TaIr2Cu (I4/mmm)

The starting structure is a calculated one from the Alexandria database (agm003177448).

The geometry is from r2SCAN (our DFT code, 500 eV cutoff) under symmetry constraints. Single-point runs followed with the hybrid HSE06 (our DFT code) and r2SCAN+SOC (our DFT code). Values from PBEsol (our DFT code) follow a separate relaxation.

Computing times, on virtual CPUs of a shared AMD EPYC server
Method | k-points | One run
r2SCAN (our DFT code) | 12×12×12 | 43 s on 1 CPU
r2SCAN (VASP) | 12×12×12 | not given
PBEsol (our DFT code) | 12×12×12 | 34 s on 1 CPU
mBEEF (VASP) | 12×12×12 | not given
r2SCAN+SOC (our DFT code) | 12×12×12 | 90 s on 4 CPUs
HSE06 (our DFT code) | 11×11×11 | 36 s on 8 CPUs
One run is the wall time to compute the 4-atom cell from scratch, at fixed geometry with those k-points, plus any analysis of its bands, orbitals and charges, which differs between methods.

The Fermi velocity is from interpolated bands, which at times puts it 10 to 20% too low. HSE06 tends to make a metal's bands too wide and its moments too large, so a GGA is often nearer to measurement. The density of states is a broadened average over interpolated bands, and can be 20% or more from the value at the Fermi level itself.

Property | Method and value
Formation energy (eV/atom) | r2SCAN gives −0.494, PBEsol gives −0.427
Volume per atom (Å³) | r2SCAN gives 14.45, PBEsol gives 14.26
Bulk modulus (GPa) | PBEsol gives 291
Density of states at E_F (states/eV per atom) | r2SCAN gives 0.48, HSE06 gives 0.33, PBEsol gives 0.54, r2SCAN+SOC gives 0.51
Shear modulus (GPa) | PBEsol gives 116
Debye temperature from elasticity (K) | PBEsol gives 347
Highest phonon at Γ (cm⁻¹) | PBEsol gives 205
Mean Fermi velocity (10⁵ m/s) | r2SCAN gives 5.7, HSE06 gives 7.7, PBEsol gives 5.3, r2SCAN+SOC gives 5.1

It has no band gap in r2SCAN. It has none in HSE06 either. The machine-learned potential PET-MAD-S 1.6 disagrees on the shear modulus, giving 85 GPa.

At 0 K, PBEsol finds no imaginary vibration at the zone centre.

The crystal is tetragonal (I4/mmm). Its primitive cell in POSCAR format:
TaIr2Cu
1.0
-2.0054 2.0054 3.5924
2.0054 -2.0054 3.5924
2.0054 2.0054 -3.5924
Cu Ta Ir
1 1 2
Direct
0.5 0.5 0
0 0 0
0.75 0.25 0.5
0.25 0.75 0.5